Relaxed structures from a DFT study of B on Si's site in HfSiO4 (I41/amd)

They can include metastable forms and reference structures, such as a clean host or a free molecule. Learned potentials proposed many of the starting structures, and made any amorphous part.

A periodic cell (BHf42O168Si41, charge -1), relaxed in r2SCAN:
252
Lattice="-13.1625 0 5.9708 -6.5812 -13.1625 0 3.2906 3.2906 14.927" pbc="T T T"
O -4.505 -8.239 0.344
Si -3.292 -4.936 0.749
O -6.579 -12.663 1.252
O -6.579 -10.373 1.257
O -9.879 -12.737 1.818
O -3.288 -6.153 1.828
O -3.294 -3.72 1.828
B -6.579 -11.511 2.239
Si -6.583 -4.958 2.236
Hf -3.291 -1.643 2.237
O -5.367 -1.653 2.649
O -7.801 -8.218 2.661
O -5.361 -8.218 2.662
O -1.221 -1.652 2.659
O -7.726 -11.515 3.226
O -5.434 -11.515 3.225
O -11.92 -11.517 3.314
O -7.8 -4.94 3.318
O -5.366 -4.943 3.32
Hf -9.782 -11.517 3.689
Si -6.581 -8.221 3.734
Hf -9.873 -4.934 3.733
Hf -3.291 -4.936 3.733
Si -6.583 -1.649 3.729
O -9.861 -9.44 4.136
O -9.876 -7.007 4.146
O -3.285 -7.009 4.147
O -9.877 -2.861 4.149
O -3.295 -2.864 4.146
O -3.28 -0.431 4.135
O -13.159 -9.432 4.812
O -6.581 -9.425 4.816
O -13.162 -6.996 4.813
O -6.582 -7.002 4.812
O -6.583 -2.864 4.81
O -6.578 -0.432 4.808
O -0.001 -0.445 4.815
Hf -6.581 -11.516 5.085
Hf -13.136 -11.513 5.212
Si -9.87 -8.228 5.22
Hf -13.164 -4.904 5.234
Hf -6.581 -4.938 5.228
Si -9.875 -1.644 5.229
Si -3.29 -1.643 5.22
O -17.645 -11.516 5.634
O -15.218 -11.516 5.635
O -11.074 -11.517 5.629
O -8.639 -11.518 5.598
O -11.087 -4.931 5.639
O -8.655 -4.934 5.639
O -4.506 -4.937 5.64
O -2.075 -4.939 5.641
O -15.235 -8.218 6.305
O -11.087 -8.227 6.301
O -8.657 -8.221 6.303
O -4.506 -8.221 6.305
O -8.654 -1.65 6.303
O -2.077 -1.65 6.303
O -11.087 -1.633 6.313
O -4.507 -1.642 6.299
Si -16.436 -11.516 6.713
Si -9.852 -11.518 6.694
Hf -13.162 -8.217 6.715
Hf -6.58 -8.241 6.716
Si -9.872 -4.935 6.719
Si -3.291 -4.938 6.722
Hf -6.581 -1.641 6.714
Hf -13.165 -1.553 6.758
O -13.161 -10.294 7.127
O -6.583 -10.292 7.125
O -6.58 -6.153 7.134
O -13.163 -6.136 7.132
O -13.163 -3.693 7.133
O -6.577 -3.718 7.134
O -6.579 0.431 7.125
O 0 0.42 7.125
O -16.439 -10.297 7.788
O -9.856 -10.304 7.782
O -9.873 -6.152 7.797
O -3.29 -6.155 7.803
O -9.87 -3.719 7.799
O -3.292 -3.721 7.8
O -9.858 0.427 7.788
O -3.276 0.429 7.782
Si -13.179 -11.513 8.207
Si -6.585 -11.517 8.186
Hf -16.454 -8.229 8.212
Hf -9.869 -8.23 8.206
Hf -3.293 -8.23 8.219
Si -13.163 -4.913 8.207
Si -6.579 -4.937 8.213
Hf -9.875 -1.641 8.209
Hf -3.289 -1.647 8.207
O -14.377 -8.219 8.621
O -11.944 -8.221 8.621
O -7.8 -8.223 8.625
O -5.365 -8.223 8.627
O -11.943 -1.652 8.63
O -1.219 -1.651 8.626
O -7.797 -1.647 8.621
O -5.363 -1.646 8.622
O -14.398 -11.516 9.284
O -11.955 -11.516 9.282
O -14.379 -4.929 9.291
O -11.946 -4.928 9.29
O -7.797 -4.936 9.291
O -5.364 -4.937 9.297
O -1.218 1.643 9.282
O 1.206 1.645 9.287
Hf -16.542 -11.516 9.659
Si -13.161 -8.222 9.701
Si -6.583 -8.226 9.704
Hf -9.873 -4.937 9.703
Hf -3.29 -4.948 9.716
Si -13.164 -1.649 9.703
Si -6.581 -1.648 9.701
Si -0.002 -1.647 9.704
Hf -3.293 1.642 9.693
O -16.463 -9.44 10.108
O -9.876 -9.446 10.11
O -9.872 -7.012 10.117
O -3.287 -7.017 10.127
O -9.868 -2.863 10.116
O -3.292 -2.871 10.122
O -9.884 -0.43 10.107
O -3.295 -0.435 10.112
O -13.164 -9.44 10.779
O -6.587 -9.444 10.781
O -13.162 -7.007 10.782
O -6.584 -7.009 10.784
O -13.164 -2.867 10.781
O -6.58 -2.864 10.782
O -6.583 -0.432 10.78
O -0.003 -0.43 10.783
Hf -13.19 -11.517 11.183
Si -16.454 -8.229 11.195
Si -9.87 -8.231 11.194
Si -3.285 -8.23 11.223
Hf -13.164 -4.931 11.198
Hf -6.579 -4.94 11.201
Si -3.292 -1.65 11.197
Si -9.874 -1.642 11.191
Hf -0.005 1.647 11.188
O -17.686 -11.515 11.567
O -15.252 -11.514 11.602
O -4.505 -4.96 11.626
O -2.076 -4.958 11.627
O -11.088 -4.936 11.61
O -8.655 -4.935 11.611
O -4.519 1.638 11.603
O -2.082 1.638 11.604
O 2.071 1.666 11.618
O -15.237 -8.23 12.274
O -11.089 -8.23 12.273
O -8.655 -8.232 12.274
O -4.513 -8.229 12.283
O -4.51 -1.653 12.275
O -2.076 -1.65 12.276
O -11.088 -1.65 12.274
O -8.657 -1.642 12.271
Si -16.477 -11.515 12.666
Hf -13.164 -8.228 12.688
Hf -6.564 -8.229 12.691
Si -3.29 -4.961 12.714
Si -9.872 -4.936 12.691
Hf -13.164 -1.629 12.685
Hf -6.583 -1.644 12.687
Hf -0.002 -1.644 12.691
Si -3.302 1.633 12.683
O -13.172 -10.301 13.099
O -6.59 -10.303 13.101
O -13.165 -6.152 13.105
O -6.586 -6.151 13.104
O -13.164 -3.718 13.104
O -6.579 -3.72 13.106
O -6.593 0.427 13.099
O 0 0.428 13.104
O -16.477 -10.301 13.757
O -9.88 -10.311 13.765
O -9.874 -6.153 13.769
O -3.289 -6.171 13.812
O -9.872 -3.718 13.769
O -3.291 -3.735 13.775
O -9.895 0.433 13.753
O -3.298 0.417 13.766
Hf -9.868 -8.233 14.179
Si -13.165 -4.934 14.184
Si -6.579 -4.937 14.187
Hf -3.293 -1.675 14.19
Hf -9.877 -1.638 14.178
Si -6.592 1.644 14.178
Si -0.001 1.646 14.182
Hf -3.285 -8.229 14.321
O -14.378 -8.228 14.596
O -11.945 -8.229 14.592
O -7.803 -8.228 14.595
O -5.379 -8.226 14.59
O -11.946 -1.648 14.597
O -7.803 -1.642 14.594
O -5.37 -1.647 14.594
O -1.217 -1.65 14.596
O -14.38 -4.936 15.268
O -11.947 -4.935 15.263
O -7.8 -4.931 15.261
O -5.367 -4.947 15.27
O -7.809 1.645 15.26
O -5.374 1.641 15.258
O -1.222 1.638 15.258
O 1.211 1.656 15.268
Si -13.159 -8.227 15.675
Si -6.584 -8.226 15.672
Hf -3.29 -5.027 15.718
Hf -9.873 -4.936 15.677
Si -6.586 -1.644 15.674
Hf -3.296 1.635 15.668
Hf -9.887 1.656 15.673
O -16.451 -9.439 16.091
O -9.867 -9.447 16.084
O -9.865 -7.012 16.086
O -9.872 -2.855 16.089
O -3.292 -2.888 16.09
O -9.874 -0.42 16.086
O -3.292 -0.445 16.086
O -6.588 -7.006 16.745
O -13.155 -9.445 16.752
O -13.154 -7.009 16.753
O -13.164 -2.863 16.756
O -6.587 -2.861 16.754
O -6.586 -0.427 16.753
Si -9.851 -8.23 17.169
Hf -13.164 -4.939 17.173
Hf -6.579 -4.938 17.167
Si -9.874 -1.636 17.168
Hf -6.59 1.649 17.169
O -11.088 -4.928 17.581
O -8.656 -4.927 17.58
O -4.51 1.639 17.576
O -8.661 1.666 17.592
O -11.074 -8.227 18.244
O -11.091 -1.637 18.246
O -8.657 -1.634 18.247
O -15.222 -8.229 18.254
Hf -13.164 -8.227 18.664
Si -9.871 -4.923 18.662
Si -9.877 1.668 18.677
O -13.153 -6.149 19.074
O -13.167 -3.719 19.078
O -6.574 2.86 19.072
O -9.876 0.445 19.742
O -9.874 2.878 19.777
Si -13.165 -4.937 20.158
O -11.949 -1.641 20.567

A periodic cell (BHf42O168Si41, charge +1), relaxed in r2SCAN:
252
Lattice="-13.1625 0 5.9708 -6.5812 -13.1625 0 3.2906 3.2906 14.927" pbc="T T T"
O -4.524 -8.136 0.354
Si -3.299 -4.923 0.75
O -6.581 -12.559 1.249
O -9.875 -12.725 1.821
O -3.305 -6.135 1.838
O -3.292 -3.704 1.827
Hf -3.301 -1.633 2.241
Si -6.583 -4.763 2.279
B -6.58 -11.945 2.5
O -7.775 -8.211 2.657
O -5.381 -8.204 2.661
O -5.364 -1.605 2.661
O -1.21 -1.633 2.655
O -7.714 -11.632 3.249
O -11.916 -11.49 3.312
O -7.802 -4.86 3.334
O -5.364 -4.862 3.334
Hf -9.831 -11.519 3.698
Hf -9.884 -4.921 3.737
Hf -3.283 -4.923 3.739
Si -6.583 -1.614 3.738
Si -6.579 -8.229 3.773
O -9.839 -9.437 4.125
O -9.86 -7.007 4.14
O -3.296 -7.01 4.139
O -3.285 -2.851 4.144
O -3.279 -0.42 4.142
O -9.884 -2.855 4.153
O -6.579 -9.458 4.81
O -13.161 -9.437 4.813
O -13.167 -7.011 4.814
O -6.583 -6.997 4.819
O -6.583 -2.836 4.818
O -0.002 -0.452 4.83
O -6.582 -0.406 4.821
Hf -13.153 -11.505 5.232
Hf -6.583 -11.531 5.199
Si -9.862 -8.227 5.219
Hf -13.168 -4.952 5.231
Hf -6.584 -4.911 5.246
Si -9.878 -1.638 5.231
Si -3.288 -1.635 5.224
O -17.682 -11.558 5.61
O -15.247 -11.501 5.636
O -11.08 -11.506 5.625
O -8.65 -11.507 5.605
O -11.092 -4.94 5.641
O -8.658 -4.933 5.644
O -4.507 -4.934 5.642
O -2.074 -4.936 5.639
O -15.249 -8.228 6.312
O -11.084 -8.228 6.294
O -8.648 -8.223 6.303
O -4.512 -8.224 6.299
O -11.098 -1.635 6.314
O -8.661 -1.642 6.31
O -4.506 -1.636 6.303
O -2.075 -1.643 6.308
Si -16.477 -11.521 6.703
Si -9.864 -11.508 6.7
Hf -13.157 -8.226 6.712
Hf -6.581 -8.223 6.739
Si -9.875 -4.935 6.72
Si -3.289 -4.934 6.719
Hf -6.582 -1.628 6.719
Hf -13.165 -1.662 6.764
O -13.167 -10.292 7.128
O -6.58 -10.293 7.131
O -13.169 -6.148 7.133
O -6.576 -6.142 7.14
O -13.166 -3.712 7.145
O -6.575 -3.712 7.136
O -6.585 0.439 7.13
O 0 0.434 7.125
O -16.514 -10.295 7.777
O -9.86 -10.295 7.786
O -9.871 -6.15 7.799
O -3.29 -6.149 7.803
O -9.877 -3.717 7.799
O -3.289 -3.719 7.802
O -9.868 0.43 7.788
O -3.281 0.439 7.783
Si -13.178 -11.508 8.21
Si -6.584 -11.512 8.206
Hf -16.429 -8.218 8.207
Hf -9.869 -8.222 8.207
Hf -3.287 -8.234 8.195
Si -13.164 -4.936 8.218
Si -6.577 -4.927 8.221
Hf -9.863 -1.643 8.211
Hf -3.29 -1.634 8.204
O -14.376 -8.225 8.621
O -11.945 -8.22 8.615
O -7.792 -8.209 8.628
O -5.362 -8.209 8.626
O -11.954 -1.639 8.627
O -7.795 -1.64 8.623
O -5.362 -1.636 8.62
O -1.218 -1.641 8.625
O -18.61 -11.631 9.218
O -14.404 -11.504 9.278
O -11.959 -11.508 9.286
O -14.381 -4.936 9.294
O -11.945 -4.938 9.292
O -7.795 -4.927 9.298
O -5.361 -4.93 9.305
O -1.219 1.649 9.287
O 1.212 1.647 9.291
Hf -16.493 -11.527 9.664
Hf -9.877 -11.505 9.689
Si -13.156 -8.222 9.7
Si -6.576 -8.213 9.71
Hf -9.873 -4.933 9.701
Hf -3.286 -4.935 9.689
Si -13.164 -1.662 9.718
Si -6.577 -1.637 9.701
Si -0.002 -1.639 9.705
O -16.48 -9.442 10.097
O -9.871 -9.432 10.11
O -9.868 -7.002 10.113
O -3.278 -7.008 10.134
O -9.871 -2.858 10.114
O -3.295 -2.862 10.121
O -9.879 -0.429 10.106
O -3.293 -0.419 10.111
O -13.162 -9.437 10.778
O -6.584 -9.435 10.781
O -13.161 -7.007 10.781
O -6.566 -7 10.799
O -13.165 -2.878 10.786
O -6.573 -2.852 10.783
O -6.58 -0.421 10.782
O -0.007 -0.425 10.788
Hf -13.177 -11.507 11.188
Si -3.281 -8.261 11.166
Si -16.459 -8.23 11.187
Si -9.87 -8.216 11.193
Hf -13.159 -4.94 11.203
Hf -6.591 -4.921 11.207
Si -9.875 -1.641 11.193
Si -3.293 -1.635 11.187
Hf -0.005 1.653 11.191
O -17.678 -11.518 11.567
O -15.248 -11.518 11.588
O -11.084 -4.928 11.608
O -8.649 -4.933 11.614
O -4.507 -4.921 11.641
O -2.069 -4.899 11.615
O 2.073 1.635 11.615
O -4.514 1.67 11.599
O -2.077 1.667 11.598
O -4.492 -8.294 12.257
O -15.241 -8.228 12.266
O -11.085 -8.212 12.273
O -8.652 -8.208 12.275
O -11.089 -1.645 12.275
O -8.657 -1.634 12.271
O -4.501 -1.637 12.282
O -2.086 -1.643 12.283
Si -16.465 -11.517 12.661
Hf -13.159 -8.222 12.685
Hf -6.583 -8.224 12.691
Si -9.87 -4.922 12.687
Si -3.278 -4.854 12.673
Hf -13.162 -1.643 12.696
Hf -6.591 -1.627 12.686
Hf 0.005 -1.635 12.688
Si -3.296 1.688 12.67
O -13.171 -10.289 13.095
O -6.584 -10.3 13.093
O -13.165 -6.149 13.102
O -6.526 -6.137 13.133
O -13.163 -3.717 13.107
O -6.589 -3.7 13.098
O -6.584 0.442 13.098
O -0.002 0.434 13.107
O -3.074 -6.312 13.56
O -16.469 -10.302 13.74
O -9.87 -10.265 13.758
O -9.87 -6.135 13.769
O -9.869 -3.707 13.767
O -3.302 -3.747 13.834
O -9.887 0.434 13.752
O -3.292 0.471 13.751
Hf -3.28 -8.415 14.109
Hf -9.864 -8.194 14.181
Si -13.163 -4.933 14.184
Si -6.564 -4.9 14.195
Hf -9.873 -1.638 14.179
Hf -3.295 -1.542 14.162
Si -6.586 1.66 14.178
Si 0.003 1.655 14.183
O -5.35 -8.289 14.56
O -14.377 -8.222 14.592
O -11.94 -8.204 14.593
O -7.781 -8.2 14.592
O -11.947 -1.638 14.597
O -7.794 -1.635 14.593
O -5.357 -1.616 14.599
O -1.231 -1.623 14.6
O -3.358 -6.512 15
O -14.377 -4.936 15.268
O -11.947 -4.931 15.265
O -7.79 -4.93 15.267
O -5.36 -4.805 15.289
O -7.803 1.656 15.258
O -5.365 1.67 15.254
O -1.215 1.669 15.26
O 1.221 1.656 15.267
Si -13.157 -8.216 15.672
Si -6.548 -8.227 15.659
Hf -9.872 -4.921 15.666
Si -6.58 -1.625 15.676
Hf -9.877 1.64 15.655
Hf -3.293 1.726 15.667
Hf -3.289 -4.624 15.837
O -16.464 -9.455 16.041
O -9.861 -9.399 16.085
O -9.862 -6.98 16.089
O -9.87 -2.858 16.085
O -3.293 -2.668 16.101
O -9.873 -0.427 16.084
O -3.291 -0.305 16.092
O -13.137 -9.435 16.748
O -6.508 -6.997 16.728
O -13.171 -7.003 16.762
O -13.167 -2.856 16.755
O -6.577 -2.836 16.766
O -6.581 -0.408 16.754
Si -9.851 -8.191 17.173
Hf -13.145 -4.927 17.172
Hf -6.602 -4.919 17.163
Si -9.873 -1.644 17.165
Hf -6.579 1.661 17.168
O -11.088 -4.93 17.582
O -8.654 -4.929 17.582
O -8.657 1.637 17.585
O -4.509 1.684 17.585
O -15.223 -8.352 18.208
O -11.091 -1.65 18.243
O -8.658 -1.647 18.245
O -11.07 -8.204 18.25
Hf -13.146 -8.226 18.656
Si -9.873 -4.934 18.66
Si -9.873 1.573 18.655
O -13.194 -6.142 19.089
O -13.164 -3.708 19.073
O -6.578 2.865 19.073
O -9.874 0.38 19.746
O -9.874 2.762 19.788
Si -13.182 -4.915 20.163
O -11.956 -1.647 20.568

A periodic cell (BHf42O168Si41, atomic moments summing to 0.8 μB), relaxed in r2SCAN:
252
Lattice="-13.1625 0 5.9708 -6.5812 -13.1625 0 3.2906 3.2906 14.927" pbc="T T T"
O -4.509 -8.24 0.344
Si -3.291 -4.936 0.746
O -6.58 -12.657 1.274
O -6.58 -10.378 1.276
O -9.884 -12.733 1.824
O -3.289 -6.152 1.826
O -3.292 -3.721 1.826
B -6.579 -11.515 2.239
Si -6.582 -4.947 2.239
Hf -3.297 -1.649 2.238
O -7.799 -8.214 2.654
O -5.364 -8.215 2.654
O -5.369 -1.65 2.651
O -1.218 -1.656 2.652
O -7.72 -11.517 3.203
O -5.44 -11.517 3.203
O -11.933 -11.517 3.315
O -7.799 -4.94 3.319
O -5.365 -4.941 3.32
Hf -9.842 -11.517 3.698
Si -6.581 -8.223 3.73
Hf -9.873 -4.934 3.732
Hf -3.29 -4.936 3.734
Si -6.585 -1.648 3.73
O -9.857 -9.443 4.134
O -9.875 -7.01 4.143
O -3.287 -7.013 4.145
O -9.878 -2.86 4.149
O -3.293 -2.861 4.144
O -3.277 -0.428 4.135
O -13.162 -9.437 4.811
O -6.581 -9.445 4.796
O -13.165 -7.002 4.812
O -6.581 -7.011 4.814
O -6.584 -2.864 4.812
O -6.581 -0.431 4.81
O -0.001 -0.427 4.796
Hf -6.58 -11.517 5.141
Hf -13.151 -11.515 5.22
Si -9.869 -8.229 5.22
Hf -13.163 -4.921 5.227
Hf -6.58 -4.938 5.227
Si -9.876 -1.643 5.229
Si -3.287 -1.642 5.22
O -15.232 -11.517 5.636
O -11.076 -11.517 5.622
O -8.643 -11.518 5.59
O -11.087 -4.934 5.637
O -8.655 -4.938 5.637
O -4.505 -4.939 5.64
O -2.075 -4.939 5.64
O -17.667 -11.517 5.653
O -15.239 -8.221 6.307
O -11.086 -8.229 6.299
O -8.652 -8.227 6.299
O -4.509 -8.227 6.302
O -11.09 -1.632 6.314
O -8.657 -1.649 6.306
O -4.504 -1.643 6.299
O -2.072 -1.646 6.3
Si -16.444 -11.517 6.719
Si -9.854 -11.519 6.692
Hf -13.161 -8.22 6.715
Hf -6.58 -8.233 6.715
Si -9.871 -4.938 6.717
Si -3.29 -4.939 6.721
Hf -13.164 -1.614 6.75
Hf -6.58 -1.645 6.715
O -13.161 -10.298 7.127
O -6.578 -10.298 7.117
O -6.578 -6.154 7.134
O -13.163 -6.141 7.13
O -13.163 -3.705 7.132
O -6.577 -3.721 7.133
O -6.579 0.43 7.126
O 0.003 0.426 7.116
O -16.439 -10.299 7.797
O -9.853 -10.304 7.778
O -9.871 -6.155 7.797
O -3.291 -6.155 7.803
O -9.87 -3.722 7.797
O -3.289 -3.722 7.8
O -9.857 0.428 7.796
O -3.272 0.429 7.778
Si -13.169 -11.515 8.207
Si -6.581 -11.517 8.192
Hf -16.448 -8.223 8.211
Hf -9.869 -8.23 8.205
Hf -3.292 -8.228 8.215
Si -13.162 -4.924 8.21
Si -6.578 -4.937 8.214
Hf -9.868 -1.649 8.21
Hf -3.288 -1.648 8.206
O -14.376 -8.223 8.623
O -11.944 -8.225 8.62
O -7.796 -8.228 8.622
O -5.365 -8.227 8.623
O -11.945 -1.657 8.624
O -7.794 -1.647 8.624
O -5.362 -1.646 8.621
O -1.215 -1.646 8.622
O -14.388 -11.517 9.286
O -11.949 -11.517 9.283
O -14.379 -4.931 9.291
O -11.946 -4.931 9.29
O -7.795 -4.938 9.292
O -5.363 -4.938 9.298
O -1.215 1.644 9.279
O 1.213 1.646 9.285
Hf -16.48 -11.517 9.669
Si -13.159 -8.224 9.702
Si -6.581 -8.227 9.703
Hf -9.871 -4.939 9.703
Hf -3.291 -4.943 9.714
Si -13.163 -1.648 9.7
Si -6.577 -1.648 9.702
Si 0 -1.646 9.704
Hf -3.29 1.642 9.692
O -16.465 -9.444 10.108
O -9.872 -9.446 10.108
O -9.87 -7.013 10.114
O -3.29 -7.015 10.127
O -9.869 -2.86 10.114
O -3.289 -2.868 10.12
O -9.885 -0.427 10.107
O -3.29 -0.433 10.109
O -13.162 -9.441 10.78
O -6.581 -9.443 10.782
O -13.161 -7.009 10.783
O -6.58 -7.012 10.784
O -13.163 -2.86 10.784
O -6.577 -2.863 10.784
O -6.58 -0.431 10.782
O 0 -0.429 10.783
Hf -13.172 -11.517 11.19
Si -16.455 -8.23 11.195
Si -9.871 -8.232 11.192
Si -3.289 -8.23 11.215
Hf -13.162 -4.934 11.197
Hf -6.58 -4.938 11.201
Si -9.874 -1.642 11.192
Si -3.291 -1.648 11.195
Hf -0.002 1.646 11.191
O -17.679 -11.515 11.562
O -15.248 -11.514 11.595
O -4.505 -4.958 11.628
O -2.077 -4.956 11.628
O -11.087 -4.935 11.608
O -8.654 -4.936 11.61
O -4.511 1.641 11.604
O -2.076 1.643 11.602
O 2.072 1.666 11.62
O -15.238 -8.231 12.274
O -11.088 -8.23 12.273
O -8.655 -8.231 12.272
O -4.509 -8.23 12.29
O -4.507 -1.65 12.275
O -11.09 -1.644 12.271
O -8.657 -1.641 12.271
O -2.075 -1.648 12.276
Si -16.471 -11.514 12.667
Hf -13.163 -8.227 12.688
Hf -6.574 -8.228 12.69
Si -3.291 -4.956 12.713
Si -9.872 -4.934 12.689
Hf -13.162 -1.638 12.686
Hf -6.581 -1.644 12.687
Hf -0.001 -1.644 12.69
Si -3.294 1.639 12.683
O -13.171 -10.302 13.099
O -6.583 -10.3 13.103
O -13.166 -6.152 13.104
O -6.581 -6.154 13.106
O -13.165 -3.719 13.105
O -6.578 -3.721 13.106
O -6.591 0.429 13.099
O 0.002 0.43 13.103
O -16.474 -10.3 13.755
O -9.873 -10.306 13.765
O -9.873 -6.151 13.769
O -3.291 -6.165 13.816
O -9.873 -3.717 13.768
O -3.291 -3.733 13.782
O -9.892 0.433 13.751
O -3.292 0.423 13.765
Hf -9.871 -8.229 14.178
Si -13.166 -4.935 14.184
Si -6.579 -4.938 14.185
Hf -3.292 -1.658 14.183
Hf -9.874 -1.64 14.178
Si -6.59 1.645 14.18
Si 0.001 1.647 14.182
Hf -3.288 -8.228 14.265
O -14.38 -8.229 14.594
O -11.947 -8.228 14.593
O -7.797 -8.227 14.591
O -5.362 -8.226 14.608
O -11.947 -1.643 14.594
O -7.801 -1.64 14.591
O -5.368 -1.645 14.593
O -1.216 -1.648 14.593
O -14.381 -4.936 15.269
O -11.949 -4.935 15.263
O -7.797 -4.932 15.262
O -5.364 -4.949 15.27
O -7.808 1.646 15.261
O -5.373 1.644 15.259
O -1.217 1.642 15.26
O 1.215 1.659 15.268
Si -13.163 -8.227 15.674
Si -6.584 -8.226 15.674
Hf -3.29 -4.967 15.709
Hf -9.875 -4.934 15.674
Si -6.585 -1.641 15.672
Hf -3.296 1.639 15.669
Hf -9.881 1.653 15.673
O -16.453 -9.441 16.092
O -9.869 -9.445 16.083
O -9.868 -7.01 16.085
O -9.873 -2.855 16.086
O -3.291 -2.876 16.089
O -9.874 -0.419 16.084
O -3.291 -0.44 16.085
O -13.164 -9.442 16.755
O -13.163 -7.011 16.755
O -6.593 -7.008 16.751
O -13.164 -2.862 16.756
O -6.585 -2.858 16.751
O -6.587 -0.426 16.754
Si -9.863 -8.228 17.165
Hf -13.165 -4.937 17.172
Hf -6.586 -4.931 17.166
Si -9.873 -1.637 17.165
Hf -6.588 1.648 17.169
O -11.091 -4.931 17.579
O -8.658 -4.93 17.579
O -4.511 1.642 17.577
O -8.661 1.666 17.594
O -11.08 -8.227 18.244
O -11.089 -1.636 18.246
O -8.658 -1.635 18.246
O -15.232 -8.23 18.261
Hf -13.163 -8.227 18.662
Si -9.875 -4.929 18.66
Si -9.876 1.664 18.678
O -13.162 -6.153 19.077
O -13.168 -3.72 19.077
O -6.582 2.863 19.076
O -9.875 0.443 19.75
O -9.875 2.873 19.783
Si -13.166 -4.937 20.156
O -11.948 -1.642 20.564

A periodic cell (BHf16O64Si15, charge +1), relaxed in r2SCAN:
96
Lattice="6.5812 -6.5812 5.9708 6.5812 6.5812 5.9708 -6.5812 -6.5812 5.9708" pbc="T T T"
O 1.189 -1.662 2.615
O -1.23 -1.77 2.657
Si -0.008 -1.649 3.73
Hf 3.272 1.668 3.712
O 3.286 -2.859 4.124
O 3.264 -0.425 4.143
O 0.029 -2.852 4.825
O 0.008 -0.401 4.765
Hf 0.007 -4.93 5.222
Si 3.289 -1.647 5.22
O -2.081 -4.939 5.634
O 2.093 -4.925 5.616
O 2.094 1.642 5.631
O 4.521 1.645 5.636
O -4.531 -4.998 5.651
O 4.551 -4.929 5.663
O 4.517 -1.675 6.29
O 2.08 -1.645 6.319
Si -3.297 -4.934 6.715
Si 3.302 -4.942 6.703
Hf 6.604 -1.671 6.733
Hf 0.006 -1.63 6.729
Si 3.311 1.635 6.716
Hf 6.553 4.788 6.756
O -0.003 -6.139 7.117
O 6.754 -3.784 7.147
O 0.002 -3.7 7.144
O 6.587 0.398 7.125
O 6.59 2.804 7.111
O 3.245 -6.161 7.785
O -3.328 -6.14 7.808
O -3.262 -3.704 7.777
O 3.269 -3.739 7.806
O 3.307 0.42 7.793
O 3.29 2.849 7.795
O 6.224 -5.982 7.9
Hf -3.29 -8.222 8.197
Hf 3.276 -8.248 8.209
Si -0.026 -4.929 8.199
B 6.823 -4.659 8.239
Hf 3.297 -1.647 8.212
Si 6.591 1.596 8.215
O -1.223 -8.213 8.615
O 1.209 -8.224 8.61
O 5.379 -1.679 8.597
O 7.812 -1.635 8.631
O -1.198 -1.573 8.661
O 1.218 -1.591 8.676
O 5.483 -5.099 8.904
O -1.229 -4.936 9.286
O 1.191 -4.939 9.289
O 7.781 -4.707 9.269
O 5.379 1.636 9.29
O 7.818 1.639 9.271
Si -0.004 -8.202 9.686
Hf 3.206 -4.964 9.662
Si 6.581 -1.649 9.694
Hf 3.309 1.627 9.704
Hf 9.885 1.649 9.676
Si 0.003 -1.579 9.768
O 3.264 -9.463 10.129
O 3.309 -7.024 10.091
O 3.296 -2.885 10.107
O 9.908 -2.844 10.111
O 3.301 -0.445 10.108
O 9.882 -0.411 10.115
O 0.004 -9.42 10.773
O 0.005 -7.005 10.775
O 6.514 -2.876 10.761
O -0.011 -2.847 10.798
O 6.582 -0.432 10.773
O -0.007 -0.394 10.936
Hf 0.005 -11.425 11.141
Si 3.304 -8.231 11.191
Hf -0.005 -4.959 11.184
Hf 6.655 -4.937 11.191
Si 3.277 -1.661 11.189
Si 9.875 -1.633 11.193
O 4.541 -4.938 11.482
O 2.091 -4.95 11.583
O 2.088 -8.208 12.271
O 4.527 -8.223 12.268
O 8.645 -1.663 12.257
O 2.049 -1.65 12.268
O 4.488 -1.634 12.276
O 11.084 -1.636 12.293
Si 3.346 -4.936 12.625
Hf 6.564 -1.635 12.669
O 6.604 -6.137 13.085
O 6.595 -3.71 13.083
O 3.35 -6.139 13.729
O 3.331 -3.719 13.716
Hf 3.308 -8.213 14.174
Si 6.597 -4.922 14.164
O 5.383 -4.915 15.251
O 7.806 -4.928 15.257
